Relaxed structures: RuRhCoAl

One point defect at a time was put into RuRhCoAl: Al-on-Ru antisite; Al-on-Rh antisite; N interstitial. The perfect cell has 36 atoms. Its lattice was held, and the atoms relaxed.

RuRhCoAl (P3m1), spin-polarized, relaxed in PBEsol:
{"group": "P3m1", "cell": {"a": 2.719, "c": 8.073}, "sites": [["Al", "1a", 0, 0, 0.2515], ["Co", "1a", 0, 0, 0.7528], ["Rh", "1b", "1/3", "2/3", 0.4993], ["Ru", "1b", "1/3", "2/3", 0.9964]]}

A neutral Al-on-Ru antisite in RuRhCoAl (P3m1), 36-atom cell, spin-polarized, relaxed in PBEsol:
{"group": "R3m", "cell": {"a": 8.156, "c": 24.218}, "sites": [["Al", "3a", 0, 0, 0.9901], ["Al", "9b", 0.2203, 0.4407, 0.751], ["Al", "9b", 0.2217, 0.1109, 0.7514], ["Al", "9b", 0.2221, 0.4442, 0.0842], ["Co", "9b", 0.2179, 0.4358, 0.583], ["Co", "9b", 0.2206, 0.1103, 0.5842], ["Co", "9b", 0.2216, 0.1108, 0.2512], ["Rh", "3a", 0, 0, 0.1651], ["Rh", "3a", 0, 0, 0.4996], ["Rh", "3a", 0, 0, 0.8342], ["Rh", "18c", 0.0001, 0.3338, 0.8331], ["Ru", "3a", 0, 0, 0.3329], ["Ru", "3a", 0, 0, 0.666], ["Ru", "18c", 0.0001, 0.3365, 0.9998]]}

A neutral Al-on-Ru antisite in RuRhCoAl (P3m1), 36-atom cell, spin-polarized, relaxed in r2SCAN (doubtful):
{"group": "R3m", "cell": {"a": 8.231, "c": 24.295}, "sites": [["Al", "3a", 0, 0, 0.9907], ["Al", "9b", 0.221, 0.442, 0.751], ["Al", "9b", 0.2214, 0.1107, 0.7518], ["Al", "9b", 0.2222, 0.4444, 0.0843], ["Co", "9b", 0.2169, 0.4337, 0.5829], ["Co", "9b", 0.2184, 0.1092, 0.5841], ["Co", "9b", 0.2193, 0.1096, 0.2513], ["Rh", "3a", 0, 0, 0.1644], ["Rh", "3a", 0, 0, 0.4985], ["Rh", "3a", 0, 0, 0.8335], ["Rh", "18c", 0.0003, 0.334, 0.8321], ["Ru", "3a", 0, 0, 0.334], ["Ru", "3a", 0, 0, 0.6672], ["Ru", "18c", 0.0041, 0.3339, 0.3339]]}

A neutral Al-on-Rh antisite in RuRhCoAl (P3m1), 36-atom cell, spin-polarized, relaxed in PBEsol:
{"group": "R3m", "cell": {"a": 8.156, "c": 24.218}, "sites": [["Al", "3a", 0, 0, 0.8433], ["Al", "9b", 0.2208, 0.4416, 0.416], ["Al", "9b", 0.2219, 0.1109, 0.4172], ["Al", "9b", 0.2222, 0.4444, 0.7502], ["Co", "9b", 0.2199, 0.4397, 0.5856], ["Co", "9b", 0.221, 0.1105, 0.5841], ["Co", "9b", 0.2216, 0.4433, 0.9168], ["Rh", "3a", 0, 0, 0.1663], ["Rh", "3a", 0, 0, 0.4997], ["Rh", "18c", 0.0028, 0.336, 0.499], ["Ru", "3a", 0, 0, 0.3316], ["Ru", "3a", 0, 0, 0.6659], ["Ru", "3a", 0, 0, 0.9984], ["Ru", "18c", 0, 0.3322, 0.3319]]}

A neutral Al-on-Rh antisite in RuRhCoAl (P3m1), 36-atom cell, spin-polarized, relaxed in r2SCAN (doubtful):
{"group": "R3m", "cell": {"a": 8.231, "c": 24.295}, "sites": [["Al", "3a", 0, 0, 0.8401], ["Al", "9b", 0.2209, 0.4417, 0.4155], ["Al", "9b", 0.2215, 0.1107, 0.4176], ["Al", "9b", 0.2218, 0.4437, 0.7506], ["Co", "9b", 0.2214, 0.4427, 0.5861], ["Co", "9b", 0.2218, 0.1109, 0.5839], ["Co", "9b", 0.2218, 0.4437, 0.9167], ["Rh", "3a", 0, 0, 0.1651], ["Rh", "3a", 0, 0, 0.4992], ["Rh", "18c", 0.0039, 0.337, 0.4979], ["Ru", "3a", 0, 0, 0.001], ["Ru", "3a", 0, 0, 0.3328], ["Ru", "3a", 0, 0, 0.666], ["Ru", "18c", 0.0015, 0.3342, 0.9995]]}

A neutral N interstitial in RuRhCoAl (P3m1), 36-atom cell, spin-polarized, relaxed in PBEsol:
{"group": "R3m", "cell": {"a": 8.156, "c": 24.218}, "sites": [["Al", "9b", 0.1101, 0.5551, 0.5254], ["Al", "9b", 0.1102, 0.5551, 0.8615], ["Al", "9b", 0.1106, 0.2212, 0.5274], ["Co", "9b", 0.0885, 0.5442, 0.3594], ["Co", "9b", 0.1068, 0.2136, 0.3601], ["Co", "9b", 0.1089, 0.2179, 0.0271], ["N", "3a", 0, 0, 0.7223], ["Rh", "9b", 0.219, 0.1095, 0.941], ["Rh", "9b", 0.2214, 0.4429, 0.9427], ["Rh", "9b", 0.2222, 0.4443, 0.2761], ["Ru", "9b", 0.2153, 0.1077, 0.1097], ["Ru", "9b", 0.2196, 0.4392, 0.4419], ["Ru", "9b", 0.2221, 0.4441, 0.1089]]}

A neutral N interstitial in RuRhCoAl (P3m1), 36-atom cell, spin-polarized, relaxed in r2SCAN (doubtful):
{"group": "R3m", "cell": {"a": 8.231, "c": 24.295}, "sites": [["Al", "9b", 0.1093, 0.5547, 0.5255], ["Al", "9b", 0.1104, 0.2207, 0.5276], ["Al", "9b", 0.1106, 0.5553, 0.8614], ["Co", "9b", 0.0869, 0.5435, 0.3589], ["Co", "9b", 0.1075, 0.215, 0.3605], ["Co", "9b", 0.1096, 0.2193, 0.0268], ["N", "3a", 0, 0, 0.7246], ["Rh", "9b", 0.2197, 0.1099, 0.9401], ["Rh", "9b", 0.2217, 0.4433, 0.942], ["Rh", "9b", 0.2219, 0.4438, 0.275], ["Ru", "9b", 0.2147, 0.1073, 0.1101], ["Ru", "9b", 0.2202, 0.4405, 0.4425], ["Ru", "9b", 0.2217, 0.1109, 0.4432]]}
